Computed properties of MgLaNi2S6 (Fm-3m)

MgLaNi2S6 was built from CaLaCo2O6 (Fm-3m) by replacing Co by Ni, then replacing O by S, then replacing Ca by Mg.

VASP relaxed the cell in PBEsol, with PBE PAW potentials (Mg, S, Ni, La), a 520 eV cutoff, Gaussian smearing of 0.1 eV. A copy was also relaxed with the machine-learned potential PET-OMat-S and r2SCAN (VASP).

Computing times, on virtual CPUs of a shared server
Method | k-points | One run
PBEsol (VASP) | 7×7×7 | 2.4 min on 1 CPU
r2SCAN (VASP) | 7×7×7 | 3 min on 8 CPUs
PET-OMat-S | n/a | under 1 s on 1 CPU
One run is the wall time to compute the 10-atom cell from scratch, at fixed geometry with those k-points, plus any analysis of its bands, orbitals and charges, which differs between methods.

A machine-learned potential finds that this structure, once disturbed, distorts and gains at least 277 meV per atom. The density of states is a broadened average over interpolated bands, and can be 20% or more from the value at the Fermi level itself. The properties listed below are for a state with no moment on Ni. The formation energy's elemental references include the S8 molecule.

The crystal is cubic (Fm-3m). Its primitive cell in JSON:
{"lattice_angstrom": [[0.0, 4.455, 4.455], [4.455, 0.0, 4.455], [4.455, 4.455, 0.0]], "species": ["S", "S", "S", "S", "S", "S", "Mg", "Ni", "Ni", "La"], "fractional": [[0.0, 0.5, 0.0], [0.5, 0.0, 0.5], [0.5, 0.0, 0.0], [0.0, 0.5, 0.5], [0.0, 0.0, 0.5], [0.5, 0.5, 0.0], [0.5, 0.5, 0.5], [0.25, 0.25, 0.25], [0.75, 0.75, 0.75], [0.0, 0.0, 0.0]]}

Method | Formation energy (eV/atom) | Volume per atom (Å³) | Density of states at E_F (states/eV per atom)
PBEsol | −0.633 | 17.68 | 0.65
PET-OMat-S | −0.564 | 18.38 | n/a
r2SCAN | n/a | 18.34 | 0.56

It has no band gap in PBEsol, and the states at the Fermi level are mainly S p and Ni d.

At 0 K, PET-OMat-S finds it unstable, with imaginary vibration at the zone centre (down to 226i cm⁻¹).